Orthorhombic BaPb2Zr3O9 from first principles

This crystal was derived from CaPb2Zr3O9 (Amm2; itself made from PbZrO3 by substitution) by replacing Ca by Ba.

The geometry is from PBEsol (VASP, 520 eV cutoff) under symmetry constraints. Single-point runs followed with the hybrid HSE06@PBE (GPAW). Values from the machine-learned potential MACE-MPA-0 follow a separate relaxation.

Computing times, on virtual CPUs of a shared server
Method | k-points | One run
PBEsol (VASP) | 2×6×6 | not given
HSE06@PBE (GPAW) | 1×4×4 | 8.5 min on 4 CPUs
MACE-MPA-0 | n/a | under 1 s on 1 CPU
One run is the wall time to compute the 15-atom cell from scratch, at fixed geometry with those k-points, plus any analysis of its bands, orbitals and charges, which differs between methods.

Spin-orbit coupling is left out of the properties listed below, though the crystal holds Pb.

Property | PBEsol | HSE06@PBE | MACE-MPA-0
Band gap (eV) | 3.19 | 4.51 | n/a
Formation energy (eV/atom) | −2.840 | n/a | −2.850
Volume per atom (Å³) | 14.56 | n/a | 15.31
Harmonic-mean electron mass (m_e) | 0.766 | n/a | n/a

In PBEsol the gap is indirect; the valence edge is mainly O p.

At 0 K, MACE-MPA-0 finds it unstable, with imaginary vibration at the zone centre (down to 36i cm⁻¹).

data_BaPb2Zr3O9
_symmetry_space_group_name_H-M 'Amm2'
_symmetry_Int_Tables_number 38
_cell_length_a 12.445
_cell_length_b 5.881
_cell_length_c 5.968
_cell_angle_alpha 90
_cell_angle_beta 90
_cell_angle_gamma 90
loop_
_atom_site_label
_atom_site_fract_x
_atom_site_fract_y
_atom_site_fract_z
O1 0.1664 0.2593 0.286
O2 0.3348 0 0.5555
O3 0 0 0.5279
O4 0.5 0.2677 0.2952
Ba1 0 0 0.0139
Zr1 0.1675 0 0.5136
Zr2 0.5 0 0.5066
Pb1 0.3352 0 0.95